Relaxed structures: TiO2

One point defect at a time was put into TiO2: Ti vacancy; O interstitial. The perfect cell has 24 atoms. Its lattice was held, and the atoms relaxed.

A neutral Ti vacancy in TiO2 (Pnma), 24-atom cell, spin-polarized, relaxed in PBE (VASP):
23
Lattice="-5.9809 3.773 0 5.9809 3.773 0 0 -3.773 -9.0643" pbc="T T T"
O -2.682 0.943 -8.096
O 2.897 0.943 -8.022
Ti -3.245 -1.003 -7.812
Ti 2.736 -0.884 -7.812
O 1.152 -1.109 -6.927
O 1.152 2.995 -6.927
O -1.809 -0.841 -6.606
O -1.809 2.728 -6.606
Ti -0.216 -0.96 -5.77
Ti -0.216 2.846 -5.77
O -0.04 0.943 -5.358
O -0.415 4.716 -5.234
O 0.174 -0.945 -3.74
O 0.174 2.831 -3.74
Ti 0.507 0.943 -3.461
Ti 0.062 4.716 -3.291
O 2.271 0.943 -3.007
O 1.828 4.716 -2.88
O -0.653 0.943 -2.057
O -1.066 4.716 -1.852
Ti -2.83 4.716 -1.413
O 2.541 2.475 -0.581
O -3.44 3.184 -0.581

A neutral O interstitial in TiO2 (Pnma), 24-atom cell, relaxed in PBE (VASP):
25
Lattice="-5.9809 3.773 0 5.9809 3.773 0 0 -3.773 -9.0643" pbc="T T T"
O -2.901 0.943 -8.399
O 3.139 0.943 -8.425
Ti -3.003 -0.946 -7.932
Ti 2.978 -0.94 -7.932
O 1.458 -0.915 -6.988
O 1.458 2.801 -6.988
O -1.531 -0.938 -6.817
O -1.531 2.825 -6.817
Ti -0.009 -0.936 -5.873
Ti -0.009 2.823 -5.873
O 0.133 0.943 -5.378
O 0.163 4.716 -5.407
O -0.178 -0.946 -3.88
O -0.178 2.833 -3.88
Ti -0.097 0.943 -3.386
Ti -0.028 4.716 -3.433
O -2.097 4.716 -2.962
O 1.53 4.716 -2.556
O -1.589 0.943 -2.333
O 1.272 0.943 -2.245
O -1.133 4.716 -1.792
Ti -3.119 4.716 -1.328
Ti 2.911 4.716 -1.348
O -3.216 2.832 -0.858
O 2.764 2.828 -0.858
